Relaxed structures: Ga2Al5As7

One point defect at a time was put into Ga2Al5As7: Al vacancy (site 4 of 5); Al-on-Ga antisite (site 1 of 2); As vacancy (site 2 of 7). The perfect cell has 42 atoms. Its lattice was held, and the atoms relaxed.

A neutral Al vacancy (site 4 of 5) in Ga2Al5As7 (R3m), 42-atom cell, relaxed in r2SCAN:
41
Lattice="-6.0203 -3.4758 0 6.0203 -3.4758 0 2.0068 1.1586 22.9283" pbc="T T T"
Al -6.016 -3.473 0.022
Al -2.007 -3.481 0.022
Al 2.002 -3.473 0.022
As -2.007 -3.482 2.486
As 2.001 -3.473 2.486
As 0.004 0.002 2.486
Al -3.998 -2.308 3.343
Al -0.017 -2.308 3.344
Al 4.013 -2.337 3.344
As 4.013 -2.46 5.8
As -3.887 -2.244 5.799
As -0.124 -2.246 5.8
Al 0.001 -4.635 6.541
Al 2.007 -1.158 6.541
As -2.006 -1.158 8.888
As 0 -4.634 9.003
As 2.007 -1.158 9.003
Al 2.037 -3.493 9.76
Al -2.006 -3.442 9.76
Al -0.029 -0.017 9.76
As -2.006 -3.468 12.254
As 2.014 -3.479 12.254
As -0.007 -0.004 12.255
Al -4.013 -2.317 13.065
Al 0.001 -2.318 13.065
Al 4.014 -2.316 13.065
As -4.016 -2.319 15.542
As 0.003 -2.319 15.542
As 4.014 -2.314 15.542
Ga 0 -4.635 16.372
Ga -2.006 -1.158 16.366
Ga 2.006 -1.158 16.372
As 0 -4.636 18.833
As -2.006 -1.158 18.83
As 2.006 -1.158 18.833
Ga -2.007 -3.476 19.657
Ga 2.007 -3.476 19.657
Ga -0.001 0 19.664
As -2.007 -3.476 22.119
As 2.007 -3.476 22.119
As 0 0 22.13

A neutral Al vacancy (site 4 of 5) in Ga2Al5As7 (R3m), 42-atom cell, relaxed in PBEsol:
41
Lattice="-6.0158 -3.4732 0 6.0158 -3.4732 0 2.0053 1.1577 22.9069" pbc="T T T"
Al -6.011 -3.47 0.043
Al -2.006 -3.481 0.043
Al 1.998 -3.47 0.043
As -2.007 -3.484 2.512
As 1.995 -3.469 2.512
As 0.006 0.003 2.511
Al -3.993 -2.305 3.376
Al -0.022 -2.305 3.378
Al 4.009 -2.34 3.378
As 4.009 -2.535 5.843
As -3.817 -2.204 5.84
As -0.191 -2.207 5.843
Al 0.001 -4.633 6.522
Al 2.004 -1.156 6.522
As -2.003 -1.156 8.719
As 0.002 -4.63 8.986
As 2.007 -1.156 8.986
Al 2.063 -3.504 9.72
Al -2.003 -3.408 9.72
Al -0.054 -0.031 9.721
As -2.004 -3.46 12.216
As 2.017 -3.479 12.216
As -0.011 -0.006 12.219
Al -4.012 -2.317 13.037
Al 0.004 -2.318 13.037
Al 4.011 -2.311 13.037
As -4.014 -2.318 15.519
As 0.004 -2.318 15.52
As 4.01 -2.311 15.52
Ga -2.005 -1.157 16.344
Ga 0 -4.632 16.354
Ga 2.004 -1.157 16.354
As -0.001 -4.633 18.818
As -2.004 -1.157 18.811
As 2.003 -1.157 18.818
Ga -2.006 -3.473 19.643
Ga 2.006 -3.474 19.643
Ga -0.002 -0.001 19.655
As -2.006 -3.473 22.107
As 2.005 -3.474 22.107
As -0.001 -0.001 22.124

A neutral Al-on-Ga antisite (site 1 of 2) in Ga2Al5As7 (R3m), 42-atom cell, relaxed in r2SCAN:
42
Lattice="-6.0203 -3.4758 0 6.0203 -3.4758 0 2.0068 1.1586 22.9283" pbc="T T T"
As -2.006 -3.476 2.453
As 2.007 -3.477 2.453
As -0.001 0 2.453
Al -4.014 -2.318 3.273
Al 0 -2.317 3.273
Al 4.013 -2.317 3.273
As -4.013 -2.317 5.731
As 0 -2.317 5.731
As 4.013 -2.317 5.731
Al 0 -4.634 6.551
Al -2.007 -1.159 6.551
Al 2.007 -1.159 6.551
As 0 -4.634 9.009
As -2.007 -1.159 9.009
As 2.007 -1.159 9.009
Al -2.007 -3.476 9.828
Al 2.007 -3.476 9.829
Al 0 0 9.829
As -2.007 -3.476 12.287
As 2.007 -3.476 12.287
As 0 0 12.287
Al -4.013 -2.317 13.104
Al 0 -2.317 13.104
Al 4.013 -2.317 13.104
As -4.013 -2.318 15.56
As -0.001 -2.318 15.56
As 4.014 -2.316 15.56
Ga 0.002 -4.636 16.383
Ga 4.014 -4.632 16.383
Ga 2.005 -1.16 16.383
As -0.001 -4.634 18.835
As -2.007 -1.16 18.835
As 2.008 -1.158 18.835
Ga 2.007 -3.476 19.647
Ga 0 0 19.647
Al -2.007 -3.476 19.654
As -2.007 -3.476 22.108
As 2.007 -3.476 22.108
As 0 0 22.108
Al -4.014 -2.317 22.922
Al 0 -2.317 22.922
Al 4.014 -2.317 22.922

A neutral Al-on-Ga antisite (site 1 of 2) in Ga2Al5As7 (R3m), 42-atom cell, relaxed in PBEsol:
42
Lattice="-6.0158 -3.4732 0 6.0158 -3.4732 0 2.0053 1.1577 22.9069" pbc="T T T"
As -2.005 -3.473 2.45
As 2.005 -3.474 2.45
As 6.015 -3.473 2.45
Al -4.011 -2.316 3.269
Al 0 -2.315 3.269
Al 4.01 -2.315 3.269
As -4.01 -2.316 5.726
As 0 -2.315 5.726
As 4.01 -2.315 5.726
Al 0 -4.631 6.545
Al -2.005 -1.158 6.545
Al 2.005 -1.158 6.545
As 0 -4.631 9.001
As -2.005 -1.158 9.001
As 2.005 -1.158 9.002
Al -2.005 -3.473 9.82
Al 2.005 -3.473 9.821
Al 0 0 9.821
As -2.005 -3.473 12.277
As 2.005 -3.473 12.278
As 0 0 12.278
Al -4.01 -2.316 13.094
Al 0 -2.316 13.094
Al 4.01 -2.315 13.094
As -4.01 -2.316 15.55
As -0.001 -2.316 15.55
As 4.011 -2.314 15.55
Ga 0.002 -4.632 16.368
Ga 4.011 -4.629 16.368
Ga 2.003 -1.159 16.368
As 0.002 -4.632 18.816
As 4.011 -4.629 18.816
As 2.004 -1.158 18.816
Al -2.005 -3.473 19.634
Ga 2.005 -3.473 19.627
Ga 0 0 19.627
As -2.005 -3.473 22.087
As 2.005 -3.473 22.082
As 0 0 22.082
Al 2.005 -5.788 22.899
Al 0.001 -2.315 22.899
Al 4.011 -2.316 22.899

A neutral As vacancy (site 2 of 7) in Ga2Al5As7 (R3m), 42-atom cell, relaxed in r2SCAN:
41
Lattice="-6.0203 -3.4758 0 6.0203 -3.4758 0 2.0068 1.1586 22.9283" pbc="T T T"
As -1.971 -3.455 2.419
As 2.047 -3.469 2.369
As 6.046 -3.444 2.369
Al 2.028 -5.775 3.236
Al 0.042 -2.293 3.219
Al 4.04 -2.308 3.236
As -4.014 -2.319 5.714
As 0.008 -2.313 5.701
As 4.011 -2.316 5.714
Al -0.003 -4.633 6.548
Al -2.007 -1.162 6.548
Al 2.004 -1.16 6.565
As -0.031 -4.649 9.025
As -2.035 -1.178 9.025
As 1.974 -1.178 9.047
Al -2.038 -3.494 9.876
Al 1.976 -3.506 9.877
Al 5.979 -3.488 9.877
As -2.056 -3.504 12.354
As 1.949 -3.541 12.357
As 5.934 -3.493 12.357
Al -4.08 -2.398 13.215
Al -0.035 -2.337 13.167
Al 3.91 -2.335 13.215
As -0.071 -2.358 15.633
As -4.125 -2.46 15.701
As 3.834 -2.342 15.701
Ga -0.117 -4.687 16.384
Ga -2.111 -1.234 16.384
Ga 1.811 -1.271 16.849
As 0.074 -4.666 18.806
As 4.023 -4.555 18.806
Ga 2.017 -3.151 19.363
Ga 0.286 -0.154 19.363
Ga -1.637 -3.262 19.764
As 2.062 -3.388 21.92
As 0.104 0.004 21.92
As -1.947 -3.442 22.135
Al 2.028 -5.711 22.805
Al 4.095 -2.34 22.805
Al 0.111 -2.253 22.881

A neutral As vacancy (site 2 of 7) in Ga2Al5As7 (R3m), 42-atom cell, relaxed in PBEsol:
41
Lattice="-6.0158 -3.4732 0 6.0158 -3.4732 0 2.0053 1.1577 22.9069" pbc="T T T"
As -1.97 -3.453 2.41
As 2.047 -3.47 2.353
As 6.04 -3.439 2.353
Al 2.026 -5.771 3.227
Al 0.045 -2.29 3.205
Al 4.036 -2.307 3.227
As -4.011 -2.319 5.706
As 0.01 -2.31 5.689
As 4.007 -2.314 5.706
Al -0.002 -4.628 6.54
Al -2.004 -1.161 6.54
Al 2.002 -1.16 6.564
As -0.032 -4.645 9.017
As -2.033 -1.178 9.017
As 1.972 -1.177 9.048
Al -2.035 -3.49 9.875
Al 1.975 -3.505 9.876
Al 5.973 -3.483 9.876
As -2.052 -3.5 12.354
As 1.947 -3.547 12.356
As 5.923 -3.487 12.356
Al -4.079 -2.405 13.221
Al -0.029 -2.332 13.167
Al 3.899 -2.33 13.221
As -0.068 -2.354 15.635
As -4.131 -2.48 15.708
As 3.808 -2.338 15.708
Ga -0.127 -4.689 16.369
Ga -2.12 -1.239 16.369
Ga 1.798 -1.277 16.894
As 0.089 -4.669 18.789
As 4.022 -4.535 18.789
Ga 2.011 -3.113 19.319
Ga 0.315 -0.176 19.319
Ga -1.641 -3.263 19.737
As 2.064 -3.379 21.867
As 0.111 0.004 21.867
As -1.943 -3.437 22.115
Al 2.026 -5.699 22.767
Al 4.099 -2.343 22.767
Al 0.119 -2.247 22.849
